Relaxed structures: Zr3GeO8

In Zr3GeO8, one Zr atom in 6 (8-fold site) was replaced by Ru, Te or Au. All runs used one cell of 24 atoms, in which the atoms and the lattice relaxed.

Zr3GeO8 (I-42m), relaxed in SG4 (VASP):
{"group": "I-42m", "cell": {"a": 4.999, "c": 10.426}, "sites": [["Ge", "2a", 0, 0, 0], ["O", "8i", 0.1972, 0.1972, 0.3413], ["O", "8i", 0.2144, 0.2144, 0.0902], ["Zr", "2b", 0, 0, 0.5], ["Zr", "4d", 0, 0.5, 0.25]]}

Ru substituting for Zr (8-fold site) in Zr3GeO8 (I-42m), 1 in 6, relaxed in r2SCAN (VASP):
24
Lattice="-2.5159 2.5159 -5.1559 -2.5219 2.5219 5.1618 4.9878 4.9878 0" pbc="T T T"
Ge -0.022 5.005 -5.135
O -1.075 3.888 -4.186
O 1.096 6.058 -4.186
Zr -0.043 2.512 -2.543
Zr 2.472 5.027 -2.543
O -1.01 4.06 -1.635
O 0.924 5.994 -1.635
O 3.459 6.512 -1.084
O 1.39 8.582 -0.995
O 1.413 3.571 -0.893
O -1.48 6.463 -0.903
Zr -0.047 5.031 0.023
Ge 2.473 7.498 -0.005
Ru 0.084 9.887 -0.042
O -1.479 3.598 0.948
O 1.385 6.462 0.948
O 3.959 6.013 1.518
O 0.927 9.045 1.533
O 0.98 4.003 1.641
O -0.999 5.983 1.703
Zr -0.037 2.479 2.552
Zr 2.505 5.021 2.552
O -1.573 3.466 3.6
O 1.518 6.557 3.6

Ru substituting for Zr (8-fold site) in Zr3GeO8 (I-42m), 1 in 6, relaxed in PBEsol (VASP):
24
Lattice="-2.5097 2.5097 -5.1324 -2.5029 2.5029 5.1258 4.9721 4.9721 0" pbc="T T T"
Ge -0.026 4.994 -5.107
O -1.085 3.868 -4.156
O 1.1 6.052 -4.156
Zr -0.039 2.496 -2.533
Zr 2.471 5.007 -2.533
O -1.012 4.035 -1.621
O 0.932 5.98 -1.621
O 3.463 6.477 -1.082
O 1.378 8.562 -1.013
O 1.405 3.563 -0.904
O -1.465 6.433 -0.923
Zr -0.041 5.009 0.013
Ge 2.464 7.476 -0.014
Ru 0.08 9.86 -0.042
O -1.463 3.585 0.95
O 1.383 6.431 0.95
O 3.957 5.982 1.483
O 0.937 9.003 1.507
O 0.991 3.976 1.617
O -0.997 5.964 1.669
Zr -0.032 2.465 2.534
Zr 2.503 5 2.534
O -1.558 3.45 3.586
O 1.518 6.526 3.586

Te substituting for Zr (8-fold site) in Zr3GeO8 (I-42m), 1 in 6, relaxed in r2SCAN (VASP):
{"group": "Amm2", "cell": {"a": 7.163, "b": 7.096, "c": 10.648}, "sites": [["Ge", "2a", 0, 0, 0.4934], ["Ge", "2b", 0.5, 0, 0.996], ["O", "4c", 0.1923, 0, 0.1615], ["O", "4c", 0.2176, 0, 0.4133], ["O", "4c", 0.2932, 0, 0.9033], ["O", "4c", 0.3056, 0, 0.659], ["O", "4d", 0, 0.2083, 0.5907], ["O", "4d", 0, 0.2154, 0.8343], ["O", "4e", 0.5, 0.1927, 0.3389], ["O", "4e", 0.5, 0.2116, 0.0858], ["Te", "2a", 0, 0, 0.0228], ["Zr", "2b", 0.5, 0, 0.4995], ["Zr", "8f", 0.2514, 0.2434, 0.7537]]}

Te substituting for Zr (8-fold site) in Zr3GeO8 (I-42m), 1 in 6, relaxed in PBEsol (VASP) (doubtful: this method may have relaxed the cell to another structure than the given one):
{"group": "Amm2", "cell": {"a": 7.102, "b": 7.1, "c": 10.54}, "sites": [["Ge", "2a", 0, 0, 0.499], ["Ge", "2b", 0.5, 0, 0.0001], ["O", "4c", 0.2019, 0, 0.1617], ["O", "4c", 0.2154, 0, 0.4119], ["O", "4c", 0.2905, 0, 0.9053], ["O", "4c", 0.3055, 0, 0.6587], ["O", "4d", 0, 0.2033, 0.8393], ["O", "4d", 0, 0.2096, 0.5943], ["O", "4e", 0.5, 0.1951, 0.3399], ["O", "4e", 0.5, 0.2147, 0.0879], ["Te", "2a", 0, 0, 0.0027], ["Zr", "2b", 0.5, 0, 0.4991], ["Zr", "8f", 0.2516, 0.2478, 0.7502]]}

Te substituting for Zr (8-fold site) in Zr3GeO8 (I-42m), 1 in 6, relaxed in SG4 (VASP) (doubtful: this method may have relaxed the cell to another structure than the given one):
{"group": "Amm2", "cell": {"a": 7.103, "b": 7.089, "c": 10.535}, "sites": [["Ge", "2a", 0, 0, 0.4977], ["Ge", "2b", 0.5, 0, 0.9993], ["O", "4c", 0.1997, 0, 0.1614], ["O", "4c", 0.216, 0, 0.4119], ["O", "4c", 0.2905, 0, 0.9051], ["O", "4c", 0.3054, 0, 0.6586], ["O", "4d", 0, 0.2055, 0.8389], ["O", "4d", 0, 0.2094, 0.5937], ["O", "4e", 0.5, 0.195, 0.3399], ["O", "4e", 0.5, 0.2142, 0.0878], ["Te", "2a", 0, 0, 0.0059], ["Zr", "2b", 0.5, 0, 0.4992], ["Zr", "8f", 0.2514, 0.2472, 0.7508]]}

Au substituting for Zr (8-fold site) in Zr3GeO8 (I-42m), 1 in 6, spin-polarized, relaxed in r2SCAN (VASP):
{"group": "Amm2", "cell": {"a": 6.989, "b": 7.263, "c": 10.598}, "sites": [["Au", "2a", 0, 0, 0.0243], ["Ge", "2a", 0, 0, 0.4924], ["Ge", "2b", 0.5, 0, 0.9996], ["O", "4c", 0.1975, 0, 0.1596], ["O", "4c", 0.2207, 0, 0.4114], ["O", "4c", 0.2752, 0, 0.9092], ["O", "4c", 0.3101, 0, 0.6619], ["O", "4d", 0, 0.1973, 0.5951], ["O", "4d", 0, 0.2249, 0.836], ["O", "4e", 0.5, 0.2002, 0.3389], ["O", "4e", 0.5, 0.2125, 0.0843], ["Zr", "2b", 0.5, 0, 0.4963], ["Zr", "8f", 0.2482, 0.2429, 0.7486]]}

Au substituting for Zr (8-fold site) in Zr3GeO8 (I-42m), 1 in 6, spin-polarized, relaxed in PBEsol (Quantum ESPRESSO):
{"group": "Amm2", "cell": {"a": 6.963, "b": 7.234, "c": 10.533}, "sites": [["Au", "2a", 0, 0, 0.0234], ["Ge", "2a", 0, 0, 0.4917], ["Ge", "2b", 0.5, 0, 0.9996], ["O", "4c", 0.1996, 0, 0.1588], ["O", "4c", 0.2226, 0, 0.4101], ["O", "4c", 0.272, 0, 0.9082], ["O", "4c", 0.3101, 0, 0.6617], ["O", "4d", 0, 0.1977, 0.5962], ["O", "4d", 0, 0.2279, 0.8374], ["O", "4e", 0.5, 0.2026, 0.3399], ["O", "4e", 0.5, 0.2139, 0.0851], ["Zr", "2b", 0.5, 0, 0.4966], ["Zr", "8f", 0.2481, 0.2433, 0.7485]]}
